Relaxed structures: Li2SrGeS4

Biaxial strain was applied to Li2SrGeS4 in the (001) plane. Positive strain is tensile. The atoms and the rest of the lattice relaxed, so that the only stress is the imposed one.

Li2SrGeS4 (I-42m), relaxed in LDA (VASP):
{"group": "I-42m", "cell": {"a": 6.453, "c": 7.569}, "sites": [["Ge", "2b", 0, 0, 0.5], ["Li", "4d", 0, 0.5, 0.25], ["S", "8i", 0.1986, 0.1986, 0.6666], ["Sr", "2a", 0, 0, 0]]}

Li2SrGeS4 (I-42m), relaxed in PBE+D3 (CP2K):
{"group": "I-42m", "cell": {"a": 6.566, "c": 7.806}, "sites": [["Ge", "2b", 0, 0, 0.5], ["Li", "4d", 0, 0.5, 0.25], ["S", "8i", 0.1974, 0.1974, 0.6645], ["Sr", "2a", 0, 0, 0]]}

Li2SrGeS4 (I-42m), -1.6% biaxial strain in the (001) plane, relaxed in LDA (VASP):
{"group": "I-42m", "cell": {"a": 6.35, "c": 7.708}, "sites": [["Ge", "2b", 0, 0, 0.5], ["Li", "4d", 0, 0.5, 0.25], ["S", "8i", 0.2, 0.2, 0.665], ["Sr", "2a", 0, 0, 0]]}

Li2SrGeS4 (I-42m), -1.6% biaxial strain in the (001) plane, relaxed in PBE+D3 (CP2K):
{"group": "I-42m", "cell": {"a": 6.461, "c": 7.966}, "sites": [["Ge", "2b", 0, 0, 0.5], ["Li", "4d", 0, 0.5, 0.25], ["S", "8i", 0.1991, 0.1991, 0.6623], ["Sr", "2a", 0, 0, 0]]}

Li2SrGeS4 (I-42m), -0.8% biaxial strain in the (001) plane, relaxed in LDA (VASP):
{"group": "I-42m", "cell": {"a": 6.401, "c": 7.633}, "sites": [["Ge", "2b", 0, 0, 0.5], ["Li", "4d", 0, 0.5, 0.25], ["S", "8i", 0.1993, 0.1993, 0.6658], ["Sr", "2a", 0, 0, 0]]}

Li2SrGeS4 (I-42m), -0.8% biaxial strain in the (001) plane, relaxed in PBE+D3 (CP2K):
{"group": "I-42m", "cell": {"a": 6.513, "c": 7.879}, "sites": [["Ge", "2b", 0, 0, 0.5], ["Li", "4d", 0, 0.5, 0.25], ["S", "8i", 0.1983, 0.1983, 0.6635], ["Sr", "2a", 0, 0, 0]]}

Li2SrGeS4 (I-42m), +0.8% biaxial strain in the (001) plane, relaxed in LDA (VASP):
{"group": "I-42m", "cell": {"a": 6.505, "c": 7.51}, "sites": [["Ge", "2b", 0, 0, 0.5], ["Li", "4d", 0, 0.5, 0.25], ["S", "8i", 0.1977, 0.1977, 0.6673], ["Sr", "2a", 0, 0, 0]]}

Li2SrGeS4 (I-42m), +0.8% biaxial strain in the (001) plane, relaxed in PBE+D3 (CP2K):
{"group": "I-42m", "cell": {"a": 6.618, "c": 7.741}, "sites": [["Ge", "2b", 0, 0, 0.5], ["Li", "4d", 0, 0.5, 0.25], ["S", "8i", 0.1965, 0.1965, 0.6655], ["Sr", "2a", 0, 0, 0]]}

Li2SrGeS4 (I-42m), +1.6% biaxial strain in the (001) plane, relaxed in LDA (VASP):
{"group": "I-42m", "cell": {"a": 6.556, "c": 7.457}, "sites": [["Ge", "2b", 0, 0, 0.5], ["Li", "4d", 0, 0.5, 0.25], ["S", "8i", 0.1969, 0.1969, 0.6681], ["Sr", "2a", 0, 0, 0]]}

Li2SrGeS4 (I-42m), +1.6% biaxial strain in the (001) plane, relaxed in PBE+D3 (CP2K):
{"group": "I-42m", "cell": {"a": 6.671, "c": 7.682}, "sites": [["Ge", "2b", 0, 0, 0.5], ["Li", "4d", 0, 0.5, 0.25], ["S", "8i", 0.1956, 0.1956, 0.6664], ["Sr", "2a", 0, 0, 0]]}

Li2SrGeS4 (I-42m), +1.6% biaxial strain in the (001) plane, other dimensions held, relaxed in LDA (VASP):
{"group": "I-42m", "cell": {"a": 6.556, "c": 7.569}, "sites": [["Ge", "2b", 0, 0, 0.5], ["Li", "4d", 0, 0.5, 0.25], ["S", "8i", 0.1964, 0.1964, 0.6669], ["Sr", "2a", 0, 0, 0]]}

Li2SrGeS4 (I-42m), +1.6% biaxial strain in the (001) plane, other dimensions held, relaxed in PBE+D3 (CP2K):
{"group": "I-42m", "cell": {"a": 6.671, "c": 7.807}, "sites": [["Ge", "2b", 0, 0, 0.5], ["Li", "4d", 0, 0.5, 0.25], ["S", "8i", 0.1953, 0.1953, 0.665], ["Sr", "2a", 0, 0, 0]]}
